Relaxed structures: InGa4Al2Sb7

One point defect at a time was put into InGa4Al2Sb7: Ga-on-Al antisite (site 1 of 2); In-on-Ga antisite (site 4 of 4); Sb vacancy (site 7 of 7). The perfect cell has 42 atoms. Its lattice was held, and the atoms relaxed.

InGa4Al2Sb7 (Cm), relaxed in PBEsol (VASP):
{"group": "Cm", "cell": {"a": 7.579, "b": 4.376, "c": 25.149, "beta": 95.77}, "sites": [["Al", "2a", 0.0721, 0.5, 0.7162], ["Al", "2a", 0.358, 0.5, 0.5742], ["Ga", "2a", 0.1444, 0, 0.4334], ["Ga", "2a", 0.2124, 0.5, 0.1374], ["Ga", "2a", 0.2857, 0, 0.8573], ["Ga", "2a", 0.499, 0.5, 0.9972], ["In", "2a", 0.4279, 0, 0.2837], ["Sb", "2a", 0.0364, 0.5, 0.6093], ["Sb", "2a", 0.1094, 0, 0.328], ["Sb", "2a", 0.1772, 0.5, 0.0316], ["Sb", "2a", 0.2504, 0, 0.7512], ["Sb", "2a", 0.3225, 0.5, 0.4675], ["Sb", "2a", 0.3906, 0, 0.1716], ["Sb", "2a", 0.4639, 0.5, 0.8915]]}

A neutral Ga-on-Al antisite (site 1 of 2) in InGa4Al2Sb7 (Cm), 42-atom cell, relaxed in PBEsol (VASP):
42
Lattice="0 7.5787 0 6.5634 -3.7894 0 -2.1878 -1.2631 -25.0222" pbc="T T T"
Ga 2.187 -1.263 -24.949
Ga 0 2.526 -24.949
Ga 4.376 2.526 -24.947
Sb 2.188 -1.263 -22.304
Sb 0.001 2.526 -22.304
Sb 4.376 2.527 -22.302
Ga 0.001 0 -21.446
Ga 4.376 -0.001 -21.448
Ga 2.187 3.79 -21.448
Sb 0.002 0.001 -18.791
Sb 4.376 -0.002 -18.792
Sb 2.186 3.791 -18.792
Al 4.375 -2.53 -17.917
Al 2.191 1.265 -17.916
Al -0.003 5.054 -17.917
Sb 4.375 -2.541 -15.243
Sb 2.2 1.27 -15.243
Sb -0.013 5.06 -15.243
Al 2.187 -1.263 -14.37
Al -0.001 2.526 -14.37
Ga 4.375 2.526 -14.364
Sb 2.188 -1.263 -11.701
Sb 0 2.526 -11.701
Sb 4.375 2.526 -11.714
Ga -0.002 -0.001 -10.852
Ga 4.375 0.001 -10.851
Ga 2.188 3.788 -10.851
Sb 0 0 -8.212
Sb 4.377 0.002 -8.212
Sb 2.19 3.789 -8.212
In 4.376 -2.526 -7.101
In 2.188 1.263 -7.101
In 0.001 5.053 -7.101
Sb 4.375 -2.526 -4.296
Sb 2.188 1.263 -4.295
Sb 0 5.052 -4.296
Ga 2.187 -1.263 -3.437
Ga -0.001 2.526 -3.437
Ga 4.375 2.526 -3.437
Sb 2.188 -1.263 -0.79
Sb 0 2.526 -0.79
Sb 4.376 2.527 -0.79

A neutral In-on-Ga antisite (site 4 of 4) in InGa4Al2Sb7 (Cm), 42-atom cell, relaxed in PBEsol (VASP):
42
Lattice="0 7.5787 0 6.5634 -3.7894 0 -2.1878 -1.2631 -25.0222" pbc="T T T"
Ga 4.376 -5.033 -24.994
Ga 2.171 -1.273 -24.993
Ga 0.017 2.517 -24.994
Sb 2.091 -1.319 -22.356
Sb 0.097 2.471 -22.357
Sb 4.376 2.638 -22.357
Ga 0 0 -21.446
In 4.375 0 -21.44
Ga 2.188 3.789 -21.446
Sb 0 0 -18.791
Sb 2.188 3.789 -18.791
Sb 4.375 0 -18.652
Al 4.375 -2.548 -17.881
Al 2.169 1.274 -17.881
Al 0.018 5.063 -17.882
Sb 4.375 -2.539 -15.214
Sb 2.176 1.269 -15.214
Sb 0.01 5.058 -15.216
Al 2.194 -1.26 -14.343
Al -0.008 2.531 -14.343
Al 4.375 2.517 -14.343
Sb 2.19 -1.262 -11.68
Sb -0.004 2.53 -11.68
Sb 4.377 2.521 -11.68
Ga -0.001 0.002 -10.843
Ga 4.373 -0.001 -10.828
Ga 2.189 3.788 -10.843
Sb 0.001 0.006 -8.21
Sb 4.372 -0.002 -8.199
Sb 2.193 3.788 -8.21
In 4.376 -2.529 -7.103
In 2.186 1.265 -7.103
In 0.003 5.054 -7.125
Sb 4.376 -2.527 -4.303
Sb 2.187 1.264 -4.303
Sb 0.001 5.053 -4.329
Ga 2.181 -1.267 -3.464
Ga -0.001 2.535 -3.464
Ga 4.383 2.521 -3.464
Sb 2.177 -1.269 -0.824
Sb 0 2.54 -0.824
Sb 4.387 2.52 -0.824

A neutral Sb vacancy (site 7 of 7) in InGa4Al2Sb7 (Cm), 42-atom cell, relaxed in PBEsol (VASP):
41
Lattice="0 7.5787 0 6.5634 -3.7894 0 -2.1878 -1.2631 -25.0222" pbc="T T T"
Ga 2.182 -1.268 -24.957
Ga -0.007 2.524 -24.957
Ga 4.363 2.519 -24.063
Sb 2.19 -1.271 -22.335
Sb -0.006 2.532 -22.335
Ga -0.229 -0.132 -21.732
Ga 4.369 0.297 -21.75
Ga 2.441 3.635 -21.75
Sb -0.032 -0.018 -19.007
Sb 4.38 0.05 -19.02
Sb 2.233 3.768 -19.02
Al 4.378 -2.507 -18.091
Al 2.184 1.261 -18.086
Al 0.018 5.045 -18.091
Sb 4.376 -2.508 -15.37
Sb 2.181 1.259 -15.366
Sb 0.016 5.044 -15.37
Al 4.382 2.53 -14.481
Al 2.188 -1.26 -14.443
Al 0.003 2.524 -14.443
Sb 4.382 2.53 -11.759
Sb 2.185 -1.26 -11.732
Sb 0.002 2.522 -11.732
Ga 4.377 0.005 -10.853
Ga 2.193 3.788 -10.853
Ga -0.003 -0.002 -10.819
Sb 4.373 0.002 -8.182
Sb 2.188 3.786 -8.182
Sb -0.003 -0.002 -8.136
In 4.357 -2.517 -7.004
In 2.199 1.27 -7.002
In -0.001 5.032 -7.004
Sb 4.335 -2.504 -4.167
Sb 2.222 1.283 -4.167
Sb -0.002 5.006 -4.167
Ga 2.123 -1.229 -3.253
Ga -0.003 2.453 -3.253
Ga 4.434 2.56 -3.256
Sb 2.067 -1.2 -0.578
Sb -0.006 2.39 -0.578
Sb 4.481 2.587 -0.581
